Relaxed structures: VFeCoGa

In VFeCoGa, every Ga atom was replaced by Al, Si or In. Each began in the structure of VFeCoGa, and the atoms and the lattice relaxed within its symmetry.

VFeCoAl (F-43m), spin-polarized, relaxed in PBEsol (our DFT code):
{"group": "F-43m", "cell": {"a": 5.661}, "sites": [["Al", "4b", 0, 0, 0.5], ["Co", "4d", 0.25, 0.25, 0.75], ["Fe", "4c", 0.25, 0.25, 0.25], ["V", "4a", 0, 0, 0]]}

VFeCoSi (F-43m), spin-polarized, relaxed in LDA (GPAW):
{"group": "F-43m", "cell": {"a": 5.542}, "sites": [["Co", "4c", 0.25, 0.25, 0.25], ["Fe", "4d", 0.25, 0.25, 0.75], ["Si", "4b", 0, 0, 0.5], ["V", "4a", 0, 0, 0]]}

VFeCoIn (F-43m), spin-polarized, not the ground state, relaxed in LDA (GPAW):
{"group": "F-43m", "cell": {"a": 5.842}, "sites": [["Co", "4d", 0.25, 0.25, 0.75], ["Fe", "4c", 0.25, 0.25, 0.25], ["In", "4b", 0, 0, 0.5], ["V", "4a", 0, 0, 0]]}

VFeCoIn (F-43m), spin-polarized, not the ground state, relaxed in r2SCAN (our DFT code) (doubtful):
{"group": "F-43m", "cell": {"a": 6.056}, "sites": [["Co", "4d", 0.25, 0.25, 0.75], ["Fe", "4c", 0.25, 0.25, 0.25], ["In", "4b", 0, 0, 0.5], ["V", "4a", 0, 0, 0]]}

VFeCoSi (F-43m), held on the lattice of VFeCoGa, spin-polarized, relaxed in PBEsol (our DFT code):
{"group": "F-43m", "cell": {"a": 5.664}, "sites": [["Co", "4c", 0.25, 0.25, 0.25], ["Fe", "4d", 0.25, 0.25, 0.75], ["Si", "4b", 0, 0, 0.5], ["V", "4a", 0, 0, 0]]}

VFeCoSi (F-43m), held on the lattice of VFeCoGa, spin-polarized, relaxed in LDA (GPAW):
{"group": "F-43m", "cell": {"a": 5.621}, "sites": [["Co", "4c", 0.25, 0.25, 0.25], ["Fe", "4d", 0.25, 0.25, 0.75], ["Si", "4b", 0, 0, 0.5], ["V", "4a", 0, 0, 0]]}

VFeCoSi (F-43m), held on the lattice of VFeCoGa, spin-polarized, relaxed in r2SCAN (our DFT code):
{"group": "F-43m", "cell": {"a": 5.706}, "sites": [["Co", "4c", 0.25, 0.25, 0.25], ["Fe", "4d", 0.25, 0.25, 0.75], ["Si", "4b", 0, 0, 0.5], ["V", "4a", 0, 0, 0]]}
